Relaxed structures: NaSbTe2

Films of NaSbTe2 with (11-20) faces were cut to different thicknesses. Each has the bulk's composition, and bare surfaces. Indices refer to the conventional cell of the ordered crystal (R-3m). The in-plane lattice was held at the bulk's, and all atoms relaxed.

The (11-20) surface of NaSbTe2 (R-3m), 4.4 Å film, relaxed in PBEsol (VASP):
8
Lattice="7.9272 0.0024 0 -2.397 7.156 0 0 0 15.1787" pbc="T T F"
Te 1.518 1.895 6.636
Te 4.012 5.263 6.636
Sb 3.964 0.001 6.726
Na -1.199 3.578 6.669
Na 0 0 8.51
Te 5.21 1.685 8.543
Sb 2.765 3.579 8.453
Te 0.32 5.473 8.543

The (11-20) surface of NaSbTe2 (R-3m), 6.5 Å film, relaxed in PBEsol (VASP):
12
Lattice="7.9272 0.0024 0 -2.397 7.156 0 0 0 17.3574" pbc="T T F"
Na -1.199 3.578 6.397
Te 1.547 1.788 6.577
Te 3.984 5.37 6.577
Sb 3.964 0.001 6.684
Na 0 0 8.679
Te 5.189 1.763 8.679
Sb 2.765 3.579 8.679
Te 0.342 5.395 8.679
Sb 3.964 0.001 10.674
Te 1.547 1.788 10.781
Te 3.984 5.37 10.781
Na -1.199 3.578 10.96

The (11-20) surface of NaSbTe2 (R-3m), 8.7 Å film, relaxed in PBEsol (VASP):
16
Lattice="7.9272 0.0024 0 -2.397 7.156 0 0 0 19.5361" pbc="T T F"
Te 1.539 1.868 6.456
Te 3.991 5.29 6.456
Na -1.199 3.578 6.589
Sb 3.964 0.001 6.807
Na 0 0 8.355
Sb 2.765 3.579 8.368
Te 5.222 1.739 8.636
Te 0.308 5.42 8.636
Te 1.506 1.842 10.9
Te 4.024 5.317 10.9
Sb 3.964 0.001 11.169
Na -1.199 3.578 11.181
Sb 2.765 3.579 12.729
Na 0 0 12.947
Te 5.19 1.712 13.08
Te 0.341 5.446 13.08

The (11-20) surface of NaSbTe2 (R-3m), 10.9 Å film, relaxed in PBEsol (VASP):
20
Lattice="7.9272 0.0024 0 -2.397 7.156 0 0 0 21.7148" pbc="T T F"
Te 1.536 1.832 6.538
Na -1.199 3.578 6.504
Te 3.994 5.326 6.538
Sb 3.964 0.001 6.76
Sb 2.765 3.579 8.545
Na 0 0 8.576
Te 5.19 1.749 8.671
Te 0.34 5.41 8.671
Sb 3.964 0.001 10.857
Te 1.48 1.808 10.857
Na -1.199 3.578 10.857
Te 4.05 5.35 10.857
Te 5.19 1.749 13.044
Te 0.34 5.41 13.044
Na 0 0 13.139
Sb 2.765 3.579 13.17
Sb 3.964 0.001 14.954
Te 1.536 1.832 15.177
Na -1.199 3.578 15.21
Te 3.994 5.326 15.177
